Tetragonal La2Co2PbSi from first principles

La2Co2PbSi was built from La2Co2GeSi (P4mm) by replacing Ge by Pb.

How was it computed?
The DFT code relaxed the cell in r2SCAN, with the DFT code's soft PAW datasets, plane waves to 500 eV, Gaussian smearing of 0.1 eV. A copy was also relaxed with the hybrid HSE06 and PBEsol.

Computing times, on virtual CPUs of a shared AMD EPYC server
Method | k-points | One run
r2SCAN | 10×10×6 | 2.5 min on 2 CPUs
PBEsol | 10×10×6 | 1.8 min on 1 CPU
r2SCAN+rVV10 | 10×10×6 | 2.1 min on 1 CPU
HSE06 | 8×8×5 | 2 min on 8 CPUs
PBEsol+DMFT (w2dynamics) | 8×8×6 | not given
One run is the wall time to compute the 6-atom cell from scratch, at fixed geometry with those k-points, plus any analysis of its bands, orbitals and charges, which differs between methods. DMFT's k-points and times are for primitive cells, which can have fewer atoms, and one run covers its bands and all the iterations of its loop.

r2SCAN tends to overstate a metal's moments. HSE06 tends to make a metal's bands too wide and its moments too large, so a GGA is often nearer to measurement. Bulk La2Co2PbSi was computed with parallel spins. At its relaxed geometry under PBEsol, the lower of two antiparallel starts ends within 15 meV per magnetic atom, so the true order is left open. That test may not hold for r2SCAN, which finds much larger moments.

Where are the atoms?
The crystal is tetragonal (P4mm). Its primitive cell in POSCAR format:
La2Co2PbSi
1.0
4.4875 0 0
0 4.4875 0
0 0 6.8809
Si Co Pb La
1 2 1 2
Direct
0.5 0.5 0.8574
0.5 0 0.712
0 0.5 0.712
0 0 0.4838
0 0 0.9828
0.5 0.5 0.3872

What does the calculation predict?
Property | r2SCAN | HSE06 | PBEsol
Formation energy (eV/atom) | −0.436 | −0.610 | −0.421
Spin moment per atom (μB) | 0.51 | 0.63 | 0.16
Volume per atom (Å³) | 23.09 | 23.93 | 21.39
Bulk modulus (GPa) | n/a | n/a | 66

It has no band gap in r2SCAN. It has none in HSE06 either. Dynamical mean-field theory (PBEsol+DMFT in w2dynamics; U = 7.3 eV and J = 0.88 eV on Co d; no 4f states) describes the paramagnet at 600 K. Such results depend on U and J. The paramagnet is a metal whose quasiparticles are damped, so its mass enhancement is rough. It has a mass enhancement of 2.5 and unscreened d moments of up to 0.8 μB.

What is known of its stability?
At 0 K, r2SCAN finds no imaginary vibration at the zone centre.